Computed properties of Be2SiGeAs4 (I-4)

This crystal was built from BeGeAs2 (I-42d) by replacing 50% of the Ge by Si in an ordered pattern.

How was it computed?
We optimised the atoms and lattice with plane-wave PBE in VASP, keeping the symmetry. We then ran G0W0@PBE (VASP) on the result. For comparison we relaxed it with the machine-learned potential PET-OMat-S.

Computing times, on virtual CPUs of a shared server
Method | k-points | One run
PBE (VASP) | 7×7×7 | not given
r2SCAN (GPAW) | 7×7×7 | 4.1 min on 2 CPUs
HSE06@PBE (GPAW) | 4×4×4 | 2.2 min on 2 CPUs
G0W0@PBE (VASP) | 3×3×3 | not given
PET-OMat-S | n/a | under 1 s on 1 CPU
One run is the wall time to compute the 8-atom cell from scratch, at fixed geometry with those k-points, plus any analysis of its bands, orbitals and charges, which differs between methods.

The G0W0@PBE k-mesh misses a band edge, which was reached by a step of 0.25 eV along the PBE bands.

Where are the atoms?
The crystal is tetragonal (I-4). Its primitive cell in extended XYZ format, in Å:
8
Lattice="-2.7046 2.7046 5.4231 2.7046 -2.7046 5.4231 2.7046 2.7046 -5.4231" pbc="T T T"
Be 0 2.705 2.712
Be 0 0 0
Si 0 0 5.423
Ge 2.705 0 2.712
As 1.212 4.021 1.329
As 1.317 1.492 4.094
As 1.492 -1.317 6.752
As 1.388 1.212 -1.329

What does the calculation predict?
Property | Method and value
Band gap (eV) | PBE gives 0.58, G0W0@PBE gives 1.15
Formation energy (eV/atom) | PBE gives −0.193, PET-OMat-S gives −0.197
Volume per atom (Å³) | PBE gives 19.83, PET-OMat-S gives 19.83
Bulk modulus (GPa) | PBE gives 73, PET-OMat-S gives 72
Harmonic-mean electron mass (m_e) | PBE gives 0.304
Harmonic-mean hole mass (m_e) | PBE gives 0.19

In PBE the gap is indirect; the valence edge is mainly As p; the conduction edge is mainly As p and Ge s.

What is known of its stability?
At 0 K, PBE finds no imaginary vibration at the zone centre.